TlZrS2Cl (P21/m)

TlZrS2Cl was modelled from TlHfS2Cl (P21/m) by replacing Hf by Zr.

The geometry is from HSE06 (420 eV cutoff) under symmetry constraints. Values from r2SCAN, the machine-learned potential PET-OMat-S and the hybrid HISS follow a separate relaxation.

Computing times, on virtual CPUs of a shared AMD EPYC server
Method | k-points | One run
HSE06 | 3×7×3 | 66 s on 2 CPUs
r2SCAN | 3×7×3 | 49 s on 1 CPU
HISS | 2×4×2 | 81 s on 1 CPU
PET-OMat-S | n/a | under 1 s on 1 CPU
One run is the wall time to compute the 10-atom cell from scratch, at fixed geometry with those k-points, plus any analysis of its bands, orbitals and charges, which differs between methods. Semilocal runs correct the energies, forces and stresses of HISS for a coarse k-mesh, and a single run's time leaves them out.

Spin-orbit coupling is left out of the properties listed below, though the crystal holds Tl. The formation energy's elemental references include the S8 molecule. HISS is a doubly range-separated hybrid on PBE, with exact exchange only at middle range.

data_TlZrS2Cl
_symmetry_space_group_name_H-M 'P21/m'
_symmetry_Int_Tables_number 11
_cell_length_a 8.52
_cell_length_b 3.734
_cell_length_c 8.901
_cell_angle_alpha 90
_cell_angle_beta 104.75
_cell_angle_gamma 90
loop_
_atom_site_label
_atom_site_fract_x
_atom_site_fract_y
_atom_site_fract_z
S1 0.8602 0.25 0.1197
S2 0.4563 0.25 0.1502
Cl1 0.2545 0.25 0.5686
Zr1 0.3289 0.25 0.8531
Tl1 0.1826 0.75 0.2505

Zr has 1 Cl at 2.45 and 5 S at 2.52 to 2.62 Å.

Property | Method and value
Band gap (eV) | HSE06 gives 1.97, r2SCAN gives 1.47, HISS gives 2.29
Formation energy (eV/atom) | HSE06 gives −1.478, r2SCAN gives −1.570, PET-OMat-S gives −1.397
Volume per atom (Å³) | HSE06 gives 27.38, r2SCAN gives 26.98, PET-OMat-S gives 27.61, HISS gives 27.04
Bulk modulus (GPa) | PET-OMat-S gives 27, HISS gives 31
Shear modulus (GPa) | PET-OMat-S gives 14, HISS gives 12
Debye temperature from elasticity (K) | PET-OMat-S gives 189, HISS gives 177

In HSE06 the gap is direct.

At 0 K, HSE06 finds no imaginary vibration at the zone centre.